Trigonal CdZnBiCl from first principles

This crystal was modelled from CdHgAsCl (P3m1; itself made from CdS by substitution) by replacing Hg by Zn, then replacing As by Bi.

How was it computed?
The geometry is from PBE+D3(BJ) (VASP, 450 eV cutoff) under symmetry constraints.

Computing times, on virtual CPUs of a shared server
Method | k-points | One run
PBE+D3(BJ) (VASP) | 10×10×5 | 3 min on 1 CPU
r2SCAN (VASP) | 10×10×5 | 3.9 min on 4 CPUs
HSE06 (VASP) | 6×6×3 | 4.7 min on 16 CPUs
One run is the wall time to compute the 4-atom cell from scratch, at fixed geometry with those k-points, plus any analysis of its bands, orbitals and charges, which differs between methods.

The cell's proportions changed by 32% as it relaxed. A machine-learned potential finds that this structure, once disturbed, distorts and gains at least 86 meV per atom. The relaxed crystal lies within 0.1 Å of the higher symmetry P-6m2. In a test of crystals so near a higher symmetry, about one in twenty had stopped over 1 meV per atom short of its minimum. The density of states is a broadened average over interpolated bands, and can be 20% or more from the value at the Fermi level itself. PBE+D3(BJ): This metal's phonons change too much with the k-mesh or smearing to give. The Fermi velocity is from interpolated bands, which at times puts it 10 to 20% too low.

Where are the atoms?
The crystal is trigonal (P3m1). Its primitive cell in POSCAR format:
CdZnBiCl
1.0
4.75 0 0
-2.375 4.1136 0
0 0 5.9464
Cl Bi Cd Zn
1 1 1 1
Direct
0 0 0.9364
0.6667 0.3333 0.4382
0.6667 0.3333 0.9391
0 0 0.4404

What does the calculation predict?
Formation energy (eV/atom): PBE+D3(BJ) gives −0.215
Volume per atom (Å³): PBE+D3(BJ) gives 29.05
Density of states at E_F (states/eV per atom): PBE+D3(BJ) gives 0.18
Mean Fermi velocity (10⁵ m/s): PBE+D3(BJ) gives 4.9

It has no band gap in PBE+D3(BJ). Local-orbital LDA in the program SIESTA disagrees on the volume per atom, giving 26.95 Å³.

What is known of its stability?
At 0 K, local-orbital LDA in the program SIESTA finds it unstable, with imaginary vibration at the zone centre (down to 33i cm⁻¹).